Tetragonal LaSb2O4Cl from first principles

This crystal was modelled from NdBi2O4Cl (P4/mmm) by replacing Bi by Sb, then replacing Nd by La.

VASP relaxed the cell in PBEsol, with PBE PAW potentials (O, Cl, Sb, La), a 520 eV cutoff, Gaussian smearing of 0.1 eV. That geometry also served for the hybrid HSE06 (VASP) and PBEsol+SOC (VASP). A copy was also relaxed with the machine-learned potential MACE-MPA-0.

Computing times, on virtual CPUs of a shared Intel Xeon server
Method | k-points | One run
PBEsol (VASP) | 9×9×4 | 71 s on 2 CPUs
PBEsol+SOC (VASP) | 9×9×4 | 3.5 min on 4 CPUs
r2SCAN (VASP) | 9×9×4 | 62 s on 8 CPUs
HSE06 (VASP) | 8×8×4 | 13 min on 16 CPUs
MACE-MPA-0 | n/a | under 1 s on 1 CPU
One run is the wall time to compute the 8-atom cell from scratch, at fixed geometry with those k-points, plus any analysis of its bands, orbitals and charges, which differs between methods. HSE06 (VASP) takes its exact exchange from every second k-point along each axis.

data_LaSb2O4Cl
_symmetry_space_group_name_H-M 'P4/mmm'
_symmetry_Int_Tables_number 123
_cell_length_a 3.836
_cell_length_b 3.836
_cell_length_c 8.811
_cell_angle_alpha 90
_cell_angle_beta 90
_cell_angle_gamma 90
loop_
_atom_site_label
_atom_site_fract_x
_atom_site_fract_y
_atom_site_fract_z
O1 0 0.5 0.1745
Cl1 0 0 0.5
La1 0 0 0
Sb1 0.5 0.5 0.2901

Sb has 4 Cl at 3.28 and 4 O at 2.17 Å.

Property | Method and value
Band gap (eV) | PBEsol gives 0.54, HSE06 gives 1.42, PBEsol+SOC gives 0.52
Formation energy (eV/atom) | PBEsol gives −2.076, MACE-MPA-0 gives −2.120
Volume per atom (Å³) | PBEsol gives 16.21, MACE-MPA-0 gives 17.02
Bulk modulus (GPa) | PBEsol gives 79
Harmonic-mean electron mass (m_e) | PBEsol+SOC gives 0.274
Harmonic-mean hole mass (m_e) | PBEsol+SOC gives 0.75
Shear modulus (GPa) | PBEsol gives 34

In PBEsol the gap is indirect; the valence edge is mainly Cl p, O p and Sb s; the conduction edge is mainly Sb p.

At 0 K, N12 in the program VASP finds no imaginary vibration at the zone centre, though MACE-MPA-0 finds it unstable against strain.